Relaxed structures: MoGeSi

Biaxial strain was applied to MoGeSi in the (001) plane. Positive strain is tensile. The atoms and the rest of the lattice relaxed, so that the only stress is the imposed one.

MoGeSi (I4mm), -0.75% biaxial strain in the (001) plane, relaxed in PBEsol (VASP):
{"group": "I4mm", "cell": {"a": 3.221, "c": 8.037}, "sites": [["Ge", "2a", 0, 0, 0.3349], ["Mo", "2a", 0, 0, 0.0035], ["Si", "2a", 0, 0, 0.6615]]}

MoGeSi (I4mm), +0.75% biaxial strain in the (001) plane, relaxed in PBEsol (VASP):
{"group": "I4mm", "cell": {"a": 3.269, "c": 7.985}, "sites": [["Ge", "2a", 0, 0, 0.3352], ["Mo", "2a", 0, 0, 0.0031], ["Si", "2a", 0, 0, 0.6617]]}

MoGeSi (I4mm), +1.5% biaxial strain in the (001) plane, other dimensions held, relaxed in PBEsol (VASP):
{"group": "I4mm", "cell": {"a": 3.294, "c": 8.011}, "sites": [["Ge", "2a", 0, 0, 0.3355], ["Mo", "2a", 0, 0, 0.0031], ["Si", "2a", 0, 0, 0.6614]]}
